Relaxed structures: NbCoCu

A uniaxial stress strained NbCoCu along [001]. Positive strain is tensile. The atoms and the rest of the lattice relaxed, so that the only stress is the imposed one.

NbCoCu (Imma), -2.4% uniaxial strain along [001], spin-polarized, relaxed in PBEsol (VASP):
{"group": "Imma", "cell": {"a": 4.744, "b": 4.86, "c": 6.593}, "sites": [["Co", "4b", 0, 0, 0.5], ["Cu", "4d", 0.25, 0.25, 0.75], ["Nb", "4e", 0, 0.25, 0.13]]}

NbCoCu (Imma), -1.2% uniaxial strain along [001], spin-polarized, relaxed in PBEsol (VASP):
{"group": "Imma", "cell": {"a": 4.707, "b": 4.851, "c": 6.674}, "sites": [["Co", "4b", 0, 0, 0.5], ["Cu", "4d", 0.25, 0.25, 0.75], ["Nb", "4e", 0, 0.25, 0.1283]]}

NbCoCu (Imma), +1.2% uniaxial strain along [001], spin-polarized, relaxed in PBEsol (VASP):
{"group": "Imma", "cell": {"a": 4.643, "b": 4.832, "c": 6.836}, "sites": [["Co", "4b", 0, 0, 0.5], ["Cu", "4c", 0.25, 0.25, 0.25], ["Nb", "4e", 0, 0.25, 0.8746]]}

NbCoCu (Imma), +2.4% uniaxial strain along [001], spin-polarized, relaxed in PBEsol (VASP):
{"group": "Imma", "cell": {"a": 4.617, "b": 4.821, "c": 6.917}, "sites": [["Co", "4b", 0, 0, 0.5], ["Cu", "4c", 0.25, 0.25, 0.25], ["Nb", "4e", 0, 0.25, 0.876]]}

NbCoCu (Imma), +2.4% uniaxial strain along [001], other dimensions held, spin-polarized, relaxed in PBEsol (VASP):
{"group": "Imma", "cell": {"a": 4.674, "b": 4.842, "c": 6.917}, "sites": [["Co", "4b", 0, 0, 0.5], ["Cu", "4c", 0.25, 0.25, 0.25], ["Nb", "4e", 0, 0.25, 0.8749]]}
